Ag5Zn3 (P4/mmm)

This crystal was built from Ag5Cu3 (P4/mmm) by replacing Cu by Zn.

Method
Structure relaxed by r2SCAN in the program VASP. Relaxed separately: PBEsol (VASP), the machine-learned potential PET-MAD-S 1.6 and SOGGA11 (VASP).

Computing times, on virtual CPUs of a shared AMD EPYC server
Method | k-points | One run
r2SCAN (VASP) | 13×13×3 | 2.9 min on 8 CPUs
PBEsol (VASP) | 13×13×3 | 3.3 min on 1 CPU
SOGGA11 (VASP) | 13×13×3 | 2.4 min on 2 CPUs
PET-MAD-S 1.6 | n/a | under 1 s on 1 CPU
One run is the wall time to compute the 8-atom cell from scratch, at fixed geometry with those k-points, plus any analysis of its bands, orbitals and charges, which differs between methods.

SOGGA11 is a GGA of the Minnesota family, which keeps the gradient expansion to second order and was otherwise fitted to molecules. The density of states is a broadened average over interpolated bands, and can be 20% or more from the value at the Fermi level itself.

Properties
Property | r2SCAN | PBEsol | PET-MAD-S 1.6 | SOGGA11
Formation energy (eV/atom) | −0.006 | −0.016 | 0.000 | −0.013
Volume per atom (Å³) | 16.10 | 15.64 | 16.16 | 17.49
Bulk modulus (GPa) | n/a | n/a | 84 | n/a
Density of states at E_F (states/eV per atom) | 0.25 | 0.25 | n/a | 0.28

It has no band gap in r2SCAN, and the states at the Fermi level are mainly Ag p, Ag d and Zn p.

Stability
At 0 K, PET-MAD-S 1.6 finds no imaginary vibration in a supercell of 32 atoms.

Structure
The crystal is tetragonal (P4/mmm). Its primitive cell in POSCAR format:
Ag5Zn3
1.0
2.8598 0 0
0 2.8598 0
0 0 15.7539
Zn Ag
3 5
Direct
0 0 0
0.5 0.5 0.1114
0.5 0.5 0.8886
0 0 0.5
0 0 0.2317
0 0 0.7683
0.5 0.5 0.3664
0.5 0.5 0.6336